Relaxed structures: W2O3S3

In W2O3S3, every S atom was replaced by Se or Te. Each began in the structure of W2O3S3, and the atoms and the lattice relaxed within its symmetry.

W2O3Se3 (Cmmm), held on the lattice of W2O3S3, relaxed in PBEsol (VASP):
{"group": "Cmmm", "cell": {"a": 8.471, "b": 9.336, "c": 3.788}, "sites": [["O", "2b", 0, 0.5, 0], ["O", "4h", 0.2139, 0.5, 0.5], ["Se", "2a", 0, 0, 0], ["Se", "4e", 0.25, 0.25, 0], ["W", "4g", 0.2176, 0.5, 0]]}
